Relaxed structures: Zr3C2P

In Zr3C2P, every Zr atom was replaced by Ti, Nb or Ta. Each began in the structure of Zr3C2P, and the atoms and the lattice relaxed within its symmetry.

Zr3C2P (P63/mmc), relaxed in PBEsol (our DFT code):
{"group": "P6_3/mmc", "cell": {"a": 3.384, "c": 17.505}, "sites": [["C", "4f", "1/3", "2/3", 0.5782], ["P", "2b", 0, 0, 0.25], ["Zr", "2a", 0, 0, 0], ["Zr", "4f", "1/3", "2/3", 0.1474]]}

Zr3C2P (P63/mmc), relaxed in LDA (VASP):
{"group": "P6_3/mmc", "cell": {"a": 3.368, "c": 17.435}, "sites": [["C", "4f", "1/3", "2/3", 0.5781], ["P", "2b", 0, 0, 0.25], ["Zr", "2a", 0, 0, 0], ["Zr", "4f", "1/3", "2/3", 0.1473]]}

Zr3C2P (P63/mmc), relaxed in N12 (VASP):
{"group": "P6_3/mmc", "cell": {"a": 3.359, "c": 17.367}, "sites": [["C", "4f", "1/3", "2/3", 0.5781], ["P", "2b", 0, 0, 0.25], ["Zr", "2a", 0, 0, 0], ["Zr", "4f", "1/3", "2/3", 0.148]]}

Zr3C2P (P63/mmc), relaxed in revTPSS (VASP):
{"group": "P6_3/mmc", "cell": {"a": 3.405, "c": 17.59}, "sites": [["C", "4f", "1/3", "2/3", 0.5782], ["P", "2b", 0, 0, 0.25], ["Zr", "2a", 0, 0, 0], ["Zr", "4f", "1/3", "2/3", 0.1474]]}

Zr3C2P (P63/mmc), relaxed in HSE12s (our DFT code):
{"group": "P6_3/mmc", "cell": {"a": 3.407, "c": 17.484}, "sites": [["C", "4f", "1/3", "2/3", 0.5787], ["P", "2b", 0, 0, 0.25], ["Zr", "2a", 0, 0, 0], ["Zr", "4f", "1/3", "2/3", 0.1478]]}

Zr3C2P (P63/mmc), relaxed in HSE06 (our DFT code):
{"group": "P6_3/mmc", "cell": {"a": 3.408, "c": 17.497}, "sites": [["C", "4f", "1/3", "2/3", 0.5787], ["P", "2b", 0, 0, 0.25], ["Zr", "2a", 0, 0, 0], ["Zr", "4f", "1/3", "2/3", 0.1478]]}

Ti3C2P (P63/mmc), relaxed in PBEsol (our DFT code):
{"group": "P6_3/mmc", "cell": {"a": 3.113, "c": 16.356}, "sites": [["C", "4f", "1/3", "2/3", 0.5766], ["P", "2b", 0, 0, 0.25], ["Ti", "2a", 0, 0, 0], ["Ti", "4f", "1/3", "2/3", 0.1441]]}

Ti3C2P (P63/mmc), relaxed in LDA (VASP):
{"group": "P6_3/mmc", "cell": {"a": 3.092, "c": 16.271}, "sites": [["C", "4f", "1/3", "2/3", 0.5765], ["P", "2b", 0, 0, 0.25], ["Ti", "2a", 0, 0, 0], ["Ti", "4f", "1/3", "2/3", 0.1439]]}

Ti3C2P (P63/mmc), relaxed in N12 (VASP):
{"group": "P6_3/mmc", "cell": {"a": 3.082, "c": 16.2}, "sites": [["C", "4f", "1/3", "2/3", 0.5766], ["P", "2b", 0, 0, 0.25], ["Ti", "2a", 0, 0, 0], ["Ti", "4f", "1/3", "2/3", 0.1449]]}

Ti3C2P (P63/mmc), relaxed in revTPSS (VASP):
{"group": "P6_3/mmc", "cell": {"a": 3.138, "c": 16.404}, "sites": [["C", "4f", "1/3", "2/3", 0.5767], ["P", "2b", 0, 0, 0.25], ["Ti", "2a", 0, 0, 0], ["Ti", "4f", "1/3", "2/3", 0.1446]]}

Ti3C2P (P63/mmc), relaxed in HSE12s (our DFT code):
{"group": "P6_3/mmc", "cell": {"a": 3.129, "c": 16.245}, "sites": [["C", "4f", "1/3", "2/3", 0.5773], ["P", "2b", 0, 0, 0.25], ["Ti", "2a", 0, 0, 0], ["Ti", "4f", "1/3", "2/3", 0.1448]]}

Ti3C2P (P63/mmc), relaxed in HSE06 (our DFT code):
{"group": "P6_3/mmc", "cell": {"a": 3.134, "c": 16.281}, "sites": [["C", "4f", "1/3", "2/3", 0.5772], ["P", "2b", 0, 0, 0.25], ["Ti", "2a", 0, 0, 0], ["Ti", "4f", "1/3", "2/3", 0.1448]]}

Nb3C2P (P63/mmc), relaxed in PBEsol (our DFT code):
{"group": "P6_3/mmc", "cell": {"a": 3.19, "c": 16.985}, "sites": [["C", "4f", "1/3", "2/3", 0.5753], ["Nb", "2a", 0, 0, 0], ["Nb", "4f", "1/3", "2/3", 0.1468], ["P", "2b", 0, 0, 0.25]]}

Nb3C2P (P63/mmc), relaxed in N12 (VASP):
{"group": "P6_3/mmc", "cell": {"a": 3.162, "c": 16.888}, "sites": [["C", "4f", "1/3", "2/3", 0.5751], ["Nb", "2a", 0, 0, 0], ["Nb", "4f", "1/3", "2/3", 0.1474], ["P", "2b", 0, 0, 0.25]]}

Nb3C2P (P63/mmc), relaxed in revTPSS (VASP):
{"group": "P6_3/mmc", "cell": {"a": 3.198, "c": 17.074}, "sites": [["C", "4f", "1/3", "2/3", 0.5751], ["Nb", "2a", 0, 0, 0], ["Nb", "4f", "1/3", "2/3", 0.147], ["P", "2b", 0, 0, 0.25]]}

Nb3C2P (P63/mmc), relaxed in HSE12s (our DFT code):
{"group": "P6_3/mmc", "cell": {"a": 3.19, "c": 16.932}, "sites": [["C", "4f", "1/3", "2/3", 0.575], ["Nb", "2a", 0, 0, 0], ["Nb", "4f", "1/3", "2/3", 0.1475], ["P", "2b", 0, 0, 0.25]]}

Nb3C2P (P63/mmc), relaxed in HSE06 (our DFT code):
{"group": "P6_3/mmc", "cell": {"a": 3.193, "c": 16.979}, "sites": [["C", "4f", "1/3", "2/3", 0.5749], ["Nb", "2a", 0, 0, 0], ["Nb", "4f", "1/3", "2/3", 0.1477], ["P", "2b", 0, 0, 0.25]]}

Ta3C2P (P63/mmc), relaxed in r2SCAN (our DFT code):
{"group": "P6_3/mmc", "cell": {"a": 3.2, "c": 16.989}, "sites": [["C", "4f", "1/3", "2/3", 0.5747], ["P", "2b", 0, 0, 0.25], ["Ta", "2a", 0, 0, 0], ["Ta", "4f", "1/3", "2/3", 0.1482]]}

Ta3C2P (P63/mmc), relaxed in PBEsol (our DFT code):
{"group": "P6_3/mmc", "cell": {"a": 3.176, "c": 16.976}, "sites": [["C", "4f", "1/3", "2/3", 0.5747], ["P", "2b", 0, 0, 0.25], ["Ta", "2a", 0, 0, 0], ["Ta", "4f", "1/3", "2/3", 0.1476]]}

Ta3C2P (P63/mmc), relaxed in N12 (VASP):
{"group": "P6_3/mmc", "cell": {"a": 3.152, "c": 16.858}, "sites": [["C", "4f", "1/3", "2/3", 0.5747], ["P", "2b", 0, 0, 0.25], ["Ta", "2a", 0, 0, 0], ["Ta", "4f", "1/3", "2/3", 0.1479]]}

Ta3C2P (P63/mmc), relaxed in revTPSS (VASP):
{"group": "P6_3/mmc", "cell": {"a": 3.183, "c": 17.045}, "sites": [["C", "4f", "1/3", "2/3", 0.5746], ["P", "2b", 0, 0, 0.25], ["Ta", "2a", 0, 0, 0], ["Ta", "4f", "1/3", "2/3", 0.1478]]}

Ta3C2P (P63/mmc), relaxed in HSE12s (our DFT code):
{"group": "P6_3/mmc", "cell": {"a": 3.18, "c": 16.985}, "sites": [["C", "4f", "1/3", "2/3", 0.5744], ["P", "2b", 0, 0, 0.25], ["Ta", "2a", 0, 0, 0], ["Ta", "4f", "1/3", "2/3", 0.1482]]}

Ta3C2P (P63/mmc), relaxed in HSE06 (our DFT code):
{"group": "P6_3/mmc", "cell": {"a": 3.182, "c": 17.017}, "sites": [["C", "4f", "1/3", "2/3", 0.5744], ["P", "2b", 0, 0, 0.25], ["Ta", "2a", 0, 0, 0], ["Ta", "4f", "1/3", "2/3", 0.1482]]}

Ta3C2P (P63/mmc), held on the lattice of Zr3C2P, relaxed in r2SCAN (our DFT code):
{"group": "P6_3/mmc", "cell": {"a": 3.425, "c": 17.576}, "sites": [["C", "4f", "1/3", "2/3", 0.5769], ["P", "2b", 0, 0, 0.25], ["Ta", "2a", 0, 0, 0], ["Ta", "4f", "1/3", "2/3", 0.1415]]}

Ta3C2P (P63/mmc), held on the lattice of Zr3C2P, relaxed in PBEsol (our DFT code):
{"group": "P6_3/mmc", "cell": {"a": 3.384, "c": 17.505}, "sites": [["C", "4f", "1/3", "2/3", 0.5754], ["P", "2b", 0, 0, 0.25], ["Ta", "2a", 0, 0, 0], ["Ta", "4f", "1/3", "2/3", 0.1437]]}

Ta3C2P (P63/mmc), held on the lattice of Zr3C2P, relaxed in N12 (VASP):
{"group": "P6_3/mmc", "cell": {"a": 3.359, "c": 17.366}, "sites": [["C", "4f", "1/3", "2/3", 0.5751], ["P", "2b", 0, 0, 0.25], ["Ta", "2a", 0, 0, 0], ["Ta", "4f", "1/3", "2/3", 0.1455]]}

Ta3C2P (P63/mmc), held on the lattice of Zr3C2P, relaxed in revTPSS (VASP):
{"group": "P6_3/mmc", "cell": {"a": 3.405, "c": 17.59}, "sites": [["C", "4f", "1/3", "2/3", 0.5754], ["P", "2b", 0, 0, 0.25], ["Ta", "2a", 0, 0, 0], ["Ta", "4f", "1/3", "2/3", 0.1428]]}

Ta3C2P (P63/mmc), held on the lattice of Zr3C2P, relaxed in HSE12s (our DFT code):
{"group": "P6_3/mmc", "cell": {"a": 3.407, "c": 17.484}, "sites": [["C", "4f", "1/3", "2/3", 0.5759], ["P", "2b", 0, 0, 0.25], ["Ta", "2a", 0, 0, 0], ["Ta", "4f", "1/3", "2/3", 0.1433]]}

Ta3C2P (P63/mmc), held on the lattice of Zr3C2P, relaxed in HSE06 (our DFT code):
{"group": "P6_3/mmc", "cell": {"a": 3.409, "c": 17.496}, "sites": [["C", "4f", "1/3", "2/3", 0.5758], ["P", "2b", 0, 0, 0.25], ["Ta", "2a", 0, 0, 0], ["Ta", "4f", "1/3", "2/3", 0.1435]]}
